Relaxed structures: Zn4SSe2Te

One point defect at a time was put into Zn4SSe2Te: Zn vacancy (next to 2 Se and 2 Te); Zn vacancy (next to 2 S and 2 Se). The perfect cell has 32 atoms. Its lattice was held, and the atoms relaxed.

Zn4SSe2Te (Amm2), relaxed in r2SCAN+D3(BJ)+SOC:
{"group": "Amm2", "cell": {"a": 4.021, "b": 8.04, "c": 11.359}, "sites": [["S", "2b", 0.5, 0, 0.25], ["Se", "4d", 0, 0.2473, 0.5003], ["Te", "2b", 0.5, 0, 0.7489], ["Zn", "2a", 0, 0, 0.3669], ["Zn", "2a", 0, 0, 0.8864], ["Zn", "4e", 0.5, 0.2325, 0.1237]]}

A neutral Zn vacancy (next to 2 Se and 2 Te) in Zn4SSe2Te (Amm2), 32-atom cell, relaxed in r2SCAN:
{"group": "Imm2", "cell": {"a": 8.084, "b": 16.173, "c": 11.424}, "sites": [["S", "4d", 0, 0.1246, 0.7523], ["S", "4d", 0, 0.3753, 0.7497], ["Se", "4c", 0.2399, 0, 0.0078], ["Se", "4c", 0.2491, 0, 0.5031], ["Se", "8e", 0.245, 0.25, 0.4979], ["Te", "4d", 0, 0.1034, 0.2417], ["Te", "4d", 0, 0.3686, 0.2517], ["Zn", "2a", 0, 0, 0.6363], ["Zn", "2b", 0, 0.5, 0.1183], ["Zn", "2b", 0, 0.5, 0.6178], ["Zn", "4d", 0, 0.2415, 0.1089], ["Zn", "4d", 0, 0.2498, 0.6365], ["Zn", "8e", 0.2328, 0.1197, 0.8807], ["Zn", "8e", 0.2346, 0.3767, 0.8741]]}

A neutral Zn vacancy (next to 2 Se and 2 Te) in Zn4SSe2Te (Amm2), 32-atom cell, relaxed in PBEsol:
{"group": "Imm2", "cell": {"a": 8.034, "b": 16.063, "c": 11.351}, "sites": [["S", "4d", 0, 0.1244, 0.2472], ["S", "4d", 0, 0.3752, 0.2508], ["Se", "4c", 0.2362, 0, 0.9879], ["Se", "4c", 0.2478, 0, 0.4986], ["Se", "8e", 0.2447, 0.2495, 0.5022], ["Te", "4d", 0, 0.104, 0.7627], ["Te", "4d", 0, 0.3703, 0.7466], ["Zn", "2a", 0, 0, 0.3638], ["Zn", "2b", 0, 0.5, 0.3801], ["Zn", "2b", 0, 0.5, 0.8835], ["Zn", "4d", 0, 0.2432, 0.8896], ["Zn", "4d", 0, 0.2497, 0.3635], ["Zn", "8e", 0.2317, 0.1195, 0.1178], ["Zn", "8e", 0.2368, 0.3764, 0.1281]]}

A neutral Zn vacancy (next to 2 Se and 2 Te) in Zn4SSe2Te (Amm2), 32-atom cell, relaxed in r2SCAN+D3(BJ)+SOC:
{"group": "Imm2", "cell": {"a": 8.04, "b": 16.084, "c": 11.359}, "sites": [["S", "4d", 0, 0.1247, 0.2507], ["S", "4d", 0, 0.3755, 0.2478], ["Se", "4c", 0.2385, 0.5, 0.9904], ["Se", "4c", 0.2482, 0.5, 0.4979], ["Se", "8e", 0.2448, 0.2502, 0.5021], ["Te", "4d", 0, 0.1305, 0.7476], ["Te", "4d", 0, 0.3954, 0.7599], ["Zn", "2a", 0, 0, 0.381], ["Zn", "2a", 0, 0, 0.8829], ["Zn", "2b", 0, 0.5, 0.3639], ["Zn", "4d", 0, 0.2503, 0.3637], ["Zn", "4d", 0, 0.2577, 0.8902], ["Zn", "8e", 0.232, 0.3804, 0.1185], ["Zn", "8e", 0.2352, 0.1237, 0.1267]]}

A neutral Zn vacancy (next to 2 S and 2 Se) in Zn4SSe2Te (Amm2), 32-atom cell, relaxed in r2SCAN:
{"group": "Imm2", "cell": {"a": 8.084, "b": 16.173, "c": 11.424}, "sites": [["S", "4d", 0, 0.1308, 0.7561], ["S", "4d", 0, 0.3765, 0.7478], ["Se", "4c", 0.2376, 0, 0.5008], ["Se", "4c", 0.247, 0.5, 0.4978], ["Se", "8e", 0.2436, 0.2474, 0.5007], ["Te", "4d", 0, 0.1266, 0.2514], ["Te", "4d", 0, 0.3786, 0.2514], ["Zn", "2a", 0, 0, 0.1107], ["Zn", "2b", 0, 0.5, 0.0934], ["Zn", "2b", 0, 0.5, 0.6323], ["Zn", "4d", 0, 0.2479, 0.6421], ["Zn", "4d", 0, 0.2525, 0.1087], ["Zn", "8e", 0.2246, 0.1281, 0.876], ["Zn", "8e", 0.2263, 0.3801, 0.8779]]}

A neutral Zn vacancy (next to 2 S and 2 Se) in Zn4SSe2Te (Amm2), 32-atom cell, relaxed in PBEsol:
{"group": "Imm2", "cell": {"a": 8.034, "b": 16.063, "c": 11.351}, "sites": [["S", "4d", 0, 0.1294, 0.2458], ["S", "4d", 0, 0.3766, 0.2518], ["Se", "4c", 0.2336, 0, 0.4972], ["Se", "4c", 0.2466, 0.5, 0.5025], ["Se", "8e", 0.2428, 0.2475, 0.4995], ["Te", "4d", 0, 0.1266, 0.748], ["Te", "4d", 0, 0.379, 0.749], ["Zn", "2a", 0, 0, 0.8891], ["Zn", "2b", 0, 0.5, 0.3676], ["Zn", "2b", 0, 0.5, 0.9085], ["Zn", "4d", 0, 0.2481, 0.3573], ["Zn", "4d", 0, 0.2524, 0.8913], ["Zn", "8e", 0.2243, 0.1281, 0.1245], ["Zn", "8e", 0.2261, 0.3805, 0.1216]]}

A neutral Zn vacancy (next to 2 S and 2 Se) in Zn4SSe2Te (Amm2), 32-atom cell, relaxed in r2SCAN+D3(BJ)+SOC:
{"group": "Imm2", "cell": {"a": 8.04, "b": 16.084, "c": 11.359}, "sites": [["S", "4d", 0, 0.1291, 0.2462], ["S", "4d", 0, 0.3765, 0.2515], ["Se", "4c", 0.2345, 0, 0.4971], ["Se", "4c", 0.2464, 0.5, 0.5022], ["Se", "8e", 0.2429, 0.2478, 0.4996], ["Te", "4d", 0, 0.1265, 0.7481], ["Te", "4d", 0, 0.3786, 0.749], ["Zn", "2a", 0, 0, 0.8897], ["Zn", "2b", 0, 0.5, 0.3672], ["Zn", "2b", 0, 0.5, 0.9082], ["Zn", "4d", 0, 0.2479, 0.3575], ["Zn", "4d", 0, 0.2522, 0.8921], ["Zn", "8e", 0.2238, 0.1277, 0.1246], ["Zn", "8e", 0.2264, 0.3803, 0.121]]}
